Relaxed structures: MoNi3

Superlattices of MoNi3 and CrNi3 were built with (010) interfaces. Each has n planes of Mo and then n of Cr, and n was varied. Each stands free: its atoms and lattice relaxed, so the two kinds of layer share one in-plane lattice. The two pure crystals are given unstrained, in the same structure.

MoNi3 (Pmmn), relaxed in AM05 (SIESTA):
{"group": "Pmmn", "origin": 2, "cell": {"a": 4.157, "b": 4.951, "c": 4.39}, "sites": [["Mo", "2a", 0.25, 0.25, 0.6558], ["Ni", "2b", 0.25, 0.75, 0.6677], ["Ni", "4e", 0.25, 0.5011, 0.1602]]}

CrMoNi6 (P21/m), 2 + 2 superlattice, spin-polarized, not the ground state, relaxed in AM05 (SIESTA) (doubtful):
{"group": "P2_1/m", "cell": {"a": 4.329, "b": 4.082, "c": 9.802, "beta": 90.01}, "sites": [["Cr", "2e", 0.3425, 0.25, 0.6235], ["Mo", "2e", 0.3429, 0.25, 0.127], ["Ni", "2e", 0.1599, 0.75, 0.7441], ["Ni", "2e", 0.1608, 0.75, 0.4998], ["Ni", "2e", 0.1619, 0.75, 0.0009], ["Ni", "2e", 0.1635, 0.75, 0.2556], ["Ni", "2e", 0.3287, 0.25, 0.8697], ["Ni", "2e", 0.344, 0.25, 0.3805]]}

CrNi3 (Pmmn), spin-polarized, not the ground state, relaxed in AM05 (SIESTA) (doubtful):
{"group": "Pmmn", "origin": 2, "cell": {"a": 4.012, "b": 4.824, "c": 4.265}, "sites": [["Cr", "2a", 0.25, 0.25, 0.659], ["Ni", "2b", 0.25, 0.75, 0.6577], ["Ni", "4e", 0.25, 0.5001, 0.1621]]}
